Relaxed structures: Mo3Si5C8

The amount of N in Mo3Si5C8 was varied, by putting it in place of one C atom (site 4 of 8) in cells of 48 and 16 atoms. In each cell the atoms and the lattice relaxed.

Mo3Si5C8 (P3m1), relaxed in LDA (VASP):
{"group": "P3m1", "cell": {"a": 3.073, "c": 21.649}, "sites": [["C", "1a", 0, 0, 0.2492], ["C", "1a", 0, 0, 0.5065], ["C", "1a", 0, 0, 0.738], ["C", "1a", 0, 0, 0.9928], ["C", "1b", "1/3", "2/3", 0.1338], ["C", "1b", "1/3", "2/3", 0.6221], ["C", "1c", "2/3", "1/3", 0.3906], ["C", "1c", "2/3", "1/3", 0.8771], ["Mo", "1a", 0, 0, 0.0895], ["Mo", "1a", 0, 0, 0.3458], ["Mo", "1a", 0, 0, 0.8344], ["Si", "1a", 0, 0, 0.5942], ["Si", "1b", "1/3", "2/3", 0.2228], ["Si", "1b", "1/3", "2/3", 0.7103], ["Si", "1c", "2/3", "1/3", 0.478], ["Si", "1c", "2/3", "1/3", 0.9668]]}

N substituting for C (site 4 of 8) in Mo3Si5C8 (P3m1), 4.17% N, relaxed in r2SCAN (VASP):
{"group": "P31m", "cell": {"a": 5.346, "c": 21.823}, "sites": [["C", "1a", 0, 0, 0.2507], ["C", "1a", 0, 0, 0.5065], ["C", "1a", 0, 0, 0.7367], ["C", "2b", "1/3", "2/3", 0.2497], ["C", "2b", "1/3", "2/3", 0.5066], ["C", "2b", "1/3", "2/3", 0.7372], ["C", "2b", "1/3", "2/3", 0.9915], ["C", "3c", 0, 0.3288, 0.1352], ["C", "3c", 0, 0.3335, 0.6217], ["C", "3c", 0, 0.6657, 0.3914], ["C", "3c", 0, 0.6689, 0.8773], ["Mo", "1a", 0, 0, 0.0895], ["Mo", "1a", 0, 0, 0.3474], ["Mo", "1a", 0, 0, 0.8337], ["Mo", "2b", "1/3", "2/3", 0.0904], ["Mo", "2b", "1/3", "2/3", 0.347], ["Mo", "2b", "1/3", "2/3", 0.8344], ["N", "1a", 0, 0, 0.9875], ["Si", "1a", 0, 0, 0.5942], ["Si", "2b", "1/3", "2/3", 0.5942], ["Si", "3c", 0, 0.3324, 0.2237], ["Si", "3c", 0, 0.3335, 0.7098], ["Si", "3c", 0, 0.6664, 0.4784], ["Si", "3c", 0, 0.6676, 0.9651]]}

N substituting for C (site 4 of 8) in Mo3Si5C8 (P3m1), 4.17% N, relaxed in LDA (VASP):
{"group": "P31m", "cell": {"a": 5.297, "c": 21.731}, "sites": [["C", "1a", 0, 0, 0.2626], ["C", "1a", 0, 0, 0.4933], ["C", "1a", 0, 0, 0.7488], ["C", "2b", "1/3", "2/3", 0.0076], ["C", "2b", "1/3", "2/3", 0.2621], ["C", "2b", "1/3", "2/3", 0.4932], ["C", "2b", "1/3", "2/3", 0.7501], ["C", "3c", 0, 0.3279, 0.865], ["C", "3c", 0, 0.3334, 0.3779], ["C", "3c", 0, 0.6654, 0.6088], ["C", "3c", 0, 0.6687, 0.1224], ["Mo", "1a", 0, 0, 0.1666], ["Mo", "1a", 0, 0, 0.6534], ["Mo", "1a", 0, 0, 0.9115], ["Mo", "2b", "1/3", "2/3", 0.166], ["Mo", "2b", "1/3", "2/3", 0.654], ["Mo", "2b", "1/3", "2/3", 0.9102], ["N", "1a", 0, 0, 0.0114], ["Si", "1a", 0, 0, 0.4059], ["Si", "2b", "1/3", "2/3", 0.4058], ["Si", "3c", 0, 0.3322, 0.7768], ["Si", "3c", 0, 0.3334, 0.2901], ["Si", "3c", 0, 0.6664, 0.5218], ["Si", "3c", 0, 0.6677, 0.0347]]}

N substituting for C (site 4 of 8) in Mo3Si5C8 (P3m1), 12.5% N, relaxed in r2SCAN (VASP):
16
Lattice="-1.5301 2.6502 0 -1.5301 -2.6502 0 0 0 21.9481" pbc="T T T"
Mo 0 0 1.95
C -1.53 -0.883 3.017
Si -1.53 -0.883 4.923
C 0 0 5.533
Mo 0 0 7.629
C -1.53 0.883 8.612
Si -1.53 0.883 10.509
C 0 0 11.128
Si 0 0 13.039
C -1.53 -0.883 13.645
Si -1.53 -0.883 15.567
C 0 0 16.166
Mo 0 0 18.288
C -1.53 0.883 19.294
Si -1.53 0.883 21.133
N 0 0 21.657

N substituting for C (site 4 of 8) in Mo3Si5C8 (P3m1), 12.5% N, relaxed in LDA (VASP):
16
Lattice="-1.5162 2.6261 0 -1.5162 -2.6261 0 0 0 21.8597" pbc="T T T"
Mo 0 0 1.933
C -1.516 -0.875 2.994
Si -1.516 -0.875 4.893
C 0 0 5.512
Mo 0 0 7.578
C -1.516 0.875 8.571
Si -1.516 0.875 10.46
C 0 0 11.086
Si 0 0 12.985
C -1.516 -0.875 13.597
Si -1.516 -0.875 15.506
C 0 0 16.114
Mo 0 0 18.204
C -1.516 0.875 19.222
Si -1.516 0.875 21.05
N 0 0 21.61
